Relaxed structures: WMo3S7Te

In WMo3S7Te, every Mo atom was replaced by Ti, Nb, Sn or Ta. Each began in the structure of WMo3S7Te, and the atoms and the lattice relaxed within its symmetry.

WMo3S7Te (Pm), relaxed in r2SCAN+rVV10 (VASP):
{"group": "Pm", "cell": {"a": 5.554, "b": 3.221, "c": 12.799, "beta": 90.11}, "sites": [["Mo", "1a", 0.3337, 0, 0.743], ["Mo", "1b", 0.1719, 0.5, 0.2618], ["Mo", "1b", 0.8342, 0.5, 0.7435], ["S", "1a", 0.3316, 0, 0.3845], ["S", "1a", 0.3328, 0, 0.1414], ["S", "1a", 0.6669, 0, 0.8636], ["S", "1a", 0.6674, 0, 0.6226], ["S", "1b", 0.1666, 0.5, 0.6226], ["S", "1b", 0.1692, 0.5, 0.864], ["S", "1b", 0.8333, 0.5, 0.3798], ["Te", "1b", 0.8333, 0.5, 0.1102], ["W", "1a", 0.6591, 0, 0.2629]]}

WMo3S7Te (Pm), relaxed in rev-vdW-DF2 (VASP):
{"group": "Pm", "cell": {"a": 5.542, "b": 3.215, "c": 12.705, "beta": 90.09}, "sites": [["Mo", "1a", 0.3336, 0, 0.7433], ["Mo", "1b", 0.1716, 0.5, 0.2616], ["Mo", "1b", 0.8342, 0.5, 0.7438], ["S", "1a", 0.3311, 0, 0.3861], ["S", "1a", 0.3327, 0, 0.1391], ["S", "1a", 0.6666, 0, 0.8657], ["S", "1a", 0.6675, 0, 0.6211], ["S", "1b", 0.1666, 0.5, 0.6209], ["S", "1b", 0.1693, 0.5, 0.8662], ["S", "1b", 0.8336, 0.5, 0.3819], ["Te", "1b", 0.8335, 0.5, 0.1074], ["W", "1a", 0.6596, 0, 0.2629]]}

WTi3S7Te (Pm), relaxed in rev-vdW-DF2 (VASP):
{"group": "Pm", "cell": {"a": 5.783, "b": 3.322, "c": 12.302, "beta": 90.69}, "sites": [["S", "1a", 0.329, 0, 0.61], ["S", "1a", 0.3297, 0, 0.8624], ["S", "1a", 0.6678, 0, 0.1354], ["S", "1a", 0.6713, 0, 0.3795], ["S", "1b", 0.1676, 0.5, 0.1338], ["S", "1b", 0.1722, 0.5, 0.3783], ["S", "1b", 0.8292, 0.5, 0.6223], ["Te", "1b", 0.8288, 0.5, 0.8924], ["Ti", "1a", 0.3367, 0, 0.2555], ["Ti", "1b", 0.1832, 0.5, 0.7352], ["Ti", "1b", 0.8369, 0.5, 0.2594], ["W", "1a", 0.6477, 0, 0.7358]]}

WNb3S7Te (Pm), relaxed in rev-vdW-DF2 (VASP):
{"group": "Pm", "cell": {"a": 5.763, "b": 3.332, "c": 12.488, "beta": 90.26}, "sites": [["Nb", "1a", 0.33, 0, 0.7444], ["Nb", "1b", 0.1788, 0.5, 0.2631], ["Nb", "1b", 0.8394, 0.5, 0.7439], ["S", "1a", 0.3339, 0, 0.1365], ["S", "1a", 0.337, 0, 0.3884], ["S", "1a", 0.666, 0, 0.6196], ["S", "1a", 0.6682, 0, 0.8679], ["S", "1b", 0.168, 0.5, 0.6182], ["S", "1b", 0.17, 0.5, 0.8709], ["S", "1b", 0.8286, 0.5, 0.3779], ["Te", "1b", 0.8272, 0.5, 0.1072], ["W", "1a", 0.6528, 0, 0.2621]]}

WSn3S7Te (Pm), relaxed in rev-vdW-DF2 (VASP):
{"group": "Pm", "cell": {"a": 6.495, "b": 3.595, "c": 12.283, "beta": 100.51}, "sites": [["S", "1a", 0.3497, 0, 0.6106], ["S", "1a", 0.4589, 0, 0.87], ["S", "1a", 0.565, 0, 0.3779], ["S", "1a", 0.8154, 0, 0.1321], ["S", "1b", 0.0672, 0.5, 0.3794], ["S", "1b", 0.315, 0.5, 0.1307], ["S", "1b", 0.7775, 0.5, 0.6208], ["Sn", "1a", 0.1906, 0, 0.2552], ["Sn", "1b", 0.2104, 0.5, 0.7464], ["Sn", "1b", 0.6912, 0.5, 0.2555], ["Te", "1b", 0.8823, 0.5, 0.89], ["W", "1a", 0.6768, 0, 0.7314]]}

WTa3S7Te (Pm), relaxed in rev-vdW-DF2 (VASP):
{"group": "Pm", "cell": {"a": 5.757, "b": 3.327, "c": 12.57, "beta": 90.06}, "sites": [["S", "1a", 0.3333, 0, 0.1385], ["S", "1a", 0.3359, 0, 0.3876], ["S", "1a", 0.6673, 0, 0.6196], ["S", "1a", 0.6676, 0, 0.8675], ["S", "1b", 0.1684, 0.5, 0.6189], ["S", "1b", 0.169, 0.5, 0.8694], ["S", "1b", 0.8283, 0.5, 0.3783], ["Ta", "1a", 0.3319, 0, 0.7439], ["Ta", "1b", 0.1761, 0.5, 0.2638], ["Ta", "1b", 0.8377, 0.5, 0.7435], ["Te", "1b", 0.8284, 0.5, 0.1075], ["W", "1a", 0.6562, 0, 0.2616]]}
